Relaxed structures: Cs3RbPt2Cl12

Shear strain was applied to Cs3RbPt2Cl12 between [001] and [100]. The strain is the decrease of the right angle between them, in hundredths of a radian. Indices refer to the conventional cell of the ordered crystal (P-4m2). On the cubic axes of the simpler crystal in which Rb and Cs aren't told apart, [001] is of the type <100> and [100] is of the type <110>. Only the atoms relaxed in the strained cells.

Cs3RbPt2Cl12 (P-4m2), relaxed in PBE:
{"group": "P-4m2", "cell": {"a": 7.434, "c": 10.503}, "sites": [["Cl", "2g", 0, 0.5, 0.0298], ["Cl", "2g", 0, 0.5, 0.4778], ["Cl", "8l", 0.2225, 0.2749, 0.2544], ["Cs", "1a", 0, 0, 0], ["Cs", "1b", 0.5, 0.5, 0], ["Cs", "1c", 0.5, 0.5, 0.5], ["Pt", "2g", 0, 0.5, 0.2541], ["Rb", "1d", 0, 0, 0.5]]}

Cs3RbPt2Cl12 (P-4m2), +2.25% shear strain between [001] and [100], relaxed in PBE:
{"group": "Pm", "cell": {"a": 7.434, "b": 7.434, "c": 10.503, "beta": 91.29}, "sites": [["Cl", "1a", 0.0022, 0, 0.2278], ["Cl", "1a", 0.9977, 0, 0.7798], ["Cl", "1b", 0.4966, 0.5, 0.2721], ["Cl", "1b", 0.504, 0.5, 0.7202], ["Cl", "2c", 0.2251, 0.2225, 0.0064], ["Cl", "2c", 0.2777, 0.275, 0.4945], ["Cl", "2c", 0.7228, 0.2749, 0.4967], ["Cl", "2c", 0.775, 0.2226, 0.0024], ["Cs", "1a", 0.4979, 0, 0.7499], ["Cs", "1b", 0.0029, 0.5, 0.7501], ["Cs", "1b", 0.9968, 0.5, 0.2499], ["Pt", "1a", 0, 0, 0.0041], ["Pt", "1b", 0.5003, 0.5, 0.4959], ["Rb", "1a", 0.5004, 0, 0.2502]]}

Cs3RbPt2Cl12 (P-4m2), +4.5% shear strain between [001] and [100], relaxed in PBE:
{"group": "Pm", "cell": {"a": 7.436, "b": 7.434, "c": 10.505, "beta": 92.58}, "sites": [["Cl", "1a", 0.0043, 0, 0.2278], ["Cl", "1a", 0.9954, 0, 0.7797], ["Cl", "1b", 0.4932, 0.5, 0.2721], ["Cl", "1b", 0.5079, 0.5, 0.7202], ["Cl", "2c", 0.2253, 0.2224, 0.0084], ["Cl", "2c", 0.2779, 0.2751, 0.4933], ["Cl", "2c", 0.723, 0.2748, 0.4978], ["Cl", "2c", 0.775, 0.2227, 0.0003], ["Cs", "1a", 0.4958, 0, 0.7497], ["Cs", "1b", 0.0058, 0.5, 0.7504], ["Cs", "1b", 0.9937, 0.5, 0.2497], ["Pt", "1a", 0, 0, 0.004], ["Pt", "1b", 0.5006, 0.5, 0.4959], ["Rb", "1a", 0.5006, 0, 0.251]]}

Cs3RbPt2Cl12 (P-4m2), +6.75% shear strain between [001] and [100], relaxed in PBE:
{"group": "Pm", "cell": {"a": 7.438, "b": 7.434, "c": 10.509, "beta": 93.87}, "sites": [["Cl", "1a", 0.0061, 0, 0.2277], ["Cl", "1a", 0.9937, 0, 0.7795], ["Cl", "1b", 0.4899, 0.5, 0.2719], ["Cl", "1b", 0.5118, 0.5, 0.7203], ["Cl", "2c", 0.2256, 0.2224, 0.0106], ["Cl", "2c", 0.278, 0.2752, 0.492], ["Cl", "2c", 0.7233, 0.2747, 0.4989], ["Cl", "2c", 0.7752, 0.2228, 0.9979], ["Cs", "1a", 0.4938, 0, 0.7492], ["Cs", "1b", 0.0089, 0.5, 0.751], ["Cs", "1b", 0.9901, 0.5, 0.2493], ["Pt", "1a", 0.0002, 0, 0.0039], ["Pt", "1b", 0.5009, 0.5, 0.4959], ["Rb", "1a", 0.5004, 0, 0.2524]]}

Cs3RbPt2Cl12 (P-4m2), +6.75% shear strain between [001] and [100], relaxed in r2SCAN:
{"group": "Pm", "cell": {"a": 7.258, "b": 7.254, "c": 10.25, "beta": 93.87}, "sites": [["Cl", "1a", 0.006, 0, 0.2321], ["Cl", "1a", 0.992, 0, 0.7752], ["Cl", "1b", 0.4904, 0.5, 0.2677], ["Cl", "1b", 0.5121, 0.5, 0.7247], ["Cl", "2c", 0.2294, 0.2263, 0.0106], ["Cl", "2c", 0.2744, 0.2708, 0.4917], ["Cl", "2c", 0.7276, 0.2701, 0.4991], ["Cl", "2c", 0.77, 0.2268, 0.9983], ["Cs", "1a", 0.4917, 0, 0.7494], ["Cs", "1b", 0.0104, 0.5, 0.7505], ["Cs", "1b", 0.9901, 0.5, 0.2495], ["Pt", "1a", 0.9994, 0, 0.004], ["Pt", "1b", 0.5012, 0.5, 0.4959], ["Rb", "1a", 0.5041, 0, 0.2515]]}
